Relaxed structures: Al4B3P7

Biaxial strain was applied to Al4B3P7 in the (001) plane. Positive strain is tensile. Indices refer to the conventional cell of the ordered crystal (Cm). The atoms and the rest of the lattice relaxed, so that the only stress is the imposed one.

Al4B3P7 (Cm), -0.5% biaxial strain in the (001) plane, relaxed in PBE (VASP):
{"group": "Cm", "cell": {"a": 15.837, "b": 3.535, "c": 8.867, "beta": 112.27}, "sites": [["Al", "2a", 0.0074, 0, 0.9933], ["Al", "2a", 0.068, 0.5, 0.7021], ["Al", "2a", 0.2781, 0, 0.8544], ["Al", "2a", 0.4347, 0, 0.3033], ["B", "2a", 0.1549, 0, 0.4196], ["B", "2a", 0.2196, 0.5, 0.166], ["B", "2a", 0.3444, 0.5, 0.5575], ["P", "2a", 0.0962, 0.5, 0.4574], ["P", "2a", 0.1585, 0, 0.1967], ["P", "2a", 0.2069, 0.5, 0.9309], ["P", "2a", 0.2815, 0, 0.5856], ["P", "2a", 0.3464, 0.5, 0.3353], ["P", "2a", 0.428, 0, 0.0382], ["P", "2a", 0.4752, 0.5, 0.7096]]}

Al4B3P7 (Cm), +0.5% biaxial strain in the (001) plane, relaxed in PBE (VASP):
{"group": "Cm", "cell": {"a": 15.996, "b": 3.57, "c": 8.848, "beta": 112.63}, "sites": [["Al", "2a", 0.0068, 0, 0.9946], ["Al", "2a", 0.0674, 0.5, 0.7018], ["Al", "2a", 0.2781, 0, 0.8552], ["Al", "2a", 0.4343, 0, 0.304], ["B", "2a", 0.1552, 0, 0.4198], ["B", "2a", 0.2195, 0.5, 0.1652], ["B", "2a", 0.3446, 0.5, 0.5579], ["P", "2a", 0.0963, 0.5, 0.4572], ["P", "2a", 0.1586, 0, 0.196], ["P", "2a", 0.2072, 0.5, 0.9298], ["P", "2a", 0.2819, 0, 0.586], ["P", "2a", 0.3463, 0.5, 0.3348], ["P", "2a", 0.4282, 0, 0.0381], ["P", "2a", 0.4755, 0.5, 0.7097]]}

Al4B3P7 (Cm), +1% biaxial strain in the (001) plane, relaxed in PBE (VASP):
{"group": "Cm", "cell": {"a": 16.075, "b": 3.588, "c": 8.84, "beta": 112.81}, "sites": [["Al", "2a", 0.0065, 0, 0.9952], ["Al", "2a", 0.0671, 0.5, 0.7016], ["Al", "2a", 0.2781, 0, 0.8556], ["Al", "2a", 0.4341, 0, 0.3043], ["B", "2a", 0.1553, 0, 0.4198], ["B", "2a", 0.2195, 0.5, 0.1649], ["B", "2a", 0.3448, 0.5, 0.5581], ["P", "2a", 0.0964, 0.5, 0.4571], ["P", "2a", 0.1586, 0, 0.1957], ["P", "2a", 0.2073, 0.5, 0.9292], ["P", "2a", 0.282, 0, 0.5862], ["P", "2a", 0.3462, 0.5, 0.3345], ["P", "2a", 0.4283, 0, 0.038], ["P", "2a", 0.4757, 0.5, 0.7098]]}

Al4B3P7 (Cm), +1% biaxial strain in the (001) plane, other dimensions held, relaxed in PBE (VASP):
{"group": "Cm", "cell": {"a": 16.075, "b": 3.588, "c": 8.87, "beta": 112.66}, "sites": [["Al", "2a", 0.0066, 0, 0.995], ["Al", "2a", 0.0672, 0.5, 0.7018], ["Al", "2a", 0.2782, 0, 0.8556], ["Al", "2a", 0.4341, 0, 0.3038], ["B", "2a", 0.1553, 0, 0.4199], ["B", "2a", 0.2195, 0.5, 0.165], ["B", "2a", 0.3448, 0.5, 0.5578], ["P", "2a", 0.0962, 0.5, 0.4571], ["P", "2a", 0.1586, 0, 0.196], ["P", "2a", 0.2073, 0.5, 0.9294], ["P", "2a", 0.2819, 0, 0.586], ["P", "2a", 0.3463, 0.5, 0.3346], ["P", "2a", 0.4282, 0, 0.038], ["P", "2a", 0.4757, 0.5, 0.71]]}
